Hexagonal Mn2CoPd from first principles

This crystal was derived from Fe2CoPd (P-6m2; itself made from Co by substitution) by replacing Fe by Mn.

Method
We optimised the atoms and lattice with plane-wave PBE in VASP, keeping the symmetry. We then ran rSCAN (VASP) on the result.

Computing times, on virtual CPUs of a shared server
Method | k-points | One run
PBE (VASP) | 15×15×4 | 2.3 min on 2 CPUs
rSCAN (VASP) | 15×15×4 | 9.7 min on 2 CPUs
One run is the wall time to compute the 4-atom cell from scratch, at fixed geometry with those k-points, plus any analysis of its bands, orbitals and charges, which differs between methods.

The formation energy's elemental references include antiferromagnetic fcc Mn. The plasma energy is the unscreened one, from the bands' slopes on the Fermi surface, which was sampled on a fine grid of its own, and not on the k-mesh. It is not the plasmon's energy, which is shifted by transitions between bands. Among metals that have been measured, Drude fits to optical data mostly come within 10% of such values for simple and noble metals. They are up to about 40% lower for transition metals and their compounds, and lower still for strongly correlated ones. The mean over directions is a root mean square. Bulk Mn2CoPd was computed with parallel spins. At its relaxed geometry under PBE, the lower of two antiparallel starts ends about 95 meV per magnetic atom lower, so the moment, gap and stability given are not the ground state's.

Structure
The crystal is hexagonal (P-6m2). Its primitive cell in POSCAR format:
Mn2CoPd
1.0
2.7944 0 0
-1.3972 2.42 0
0 0 8.2285
Mn Co Pd
2 1 1
Direct
0.3333 0.6667 0.7677
0.3333 0.6667 0.2323
0.6667 0.3333 0
0.6667 0.3333 0.5

Properties
Property | Method and value
Formation energy (eV/atom) | PBE gives 0.131
Spin moment per atom (μB) | PBE gives 2.31, rSCAN gives 2.45
Volume per atom (Å³) | PBE gives 13.91
Drude plasma energy (mean over directions), in eV | PBE gives 4.84

It has no band gap in PBE, and the states at the Fermi level are mainly Mn d and Co d.

Stability
In PBE it is unstable against its elements.